Trigonal MgHg5SeTe5 from first principles

MgHg5SeTe5 was modelled from MgZn5SeTe5 (P3m1; itself made from ZnTe by substitution) by replacing Zn by Hg.

We optimised the atoms and lattice with plane-wave r2SCAN in VASP, keeping the symmetry. We then ran the hybrid HSE06 (VASP) on the result. For comparison we relaxed it with PBEsol (Quantum ESPRESSO).

Computing times, on virtual CPUs of a shared AMD EPYC server
Method | k-points | One run
r2SCAN (VASP) | 6×6×1 | not given
r2SCAN (GPAW) | 6×6×1 | 11 min on 8 CPUs
PBEsol (Quantum ESPRESSO) | 6×6×1 | not given
r2SCAN+D3(BJ) (GPAW) | 6×6×1 | 14 min on 6 CPUs
SCAN0 (VASP) | 4×4×1 | not given
HSE06 (VASP) | 4×4×1 | not given
One run is the wall time to compute the 12-atom cell from scratch, at fixed geometry with those k-points, plus any analysis of its bands, orbitals and charges, which differs between methods. Semilocal runs correct the energies, forces and stresses of HSE06 (VASP) for a coarse k-mesh, and a single run's time leaves them out.

Spin-orbit coupling is left out of the properties listed below, though the crystal holds Hg and Te. The HSE06 k-mesh is coarse, which can put its gap about 0.1 eV off.

Trigonal, P3m1 (No. 156), with a = 4.586 Å, c = 22.433 Å
Mg 1c (2/3, 1/3, 0.0934)
Hg 1a (0, 0, 0.2392), 1b (1/3, 2/3, 0.4105), 1c (2/3, 1/3, 0.5816), 1a (0, 0, 0.7530), 1b (1/3, 2/3, 0.9239)
Se 1a (0, 0, 0.1182)
Te 1b (1/3, 2/3, 0.2837), 1c (2/3, 1/3, 0.4549), 1a (0, 0, 0.6262), 1b (1/3, 2/3, 0.7973), 1c (2/3, 1/3, 0.9680)

Mg has 3 Se at 2.71 and 1 Te at 2.81 Å.

At 0 K, the machine-learned potential PET-OMat-S finds no imaginary vibration in a supercell of 48 atoms.

Band gap (eV): r2SCAN gives 0.00, HSE06 gives 0.19, PBEsol gives 0.00
Formation energy (eV/atom): r2SCAN gives −0.366, PBEsol gives −0.271
Volume per atom (Å³): r2SCAN gives 34.05, PBEsol gives 33.36

It has no band gap in r2SCAN. SCAN0 typically makes a semiconductor's gap 0.7 eV too wide. The hybrid SCAN0 in the program VASP disagrees on the band gap, giving 0.76 eV. mBEEF in the program VASP has no result, as its relaxation didn't settle in 14 steps.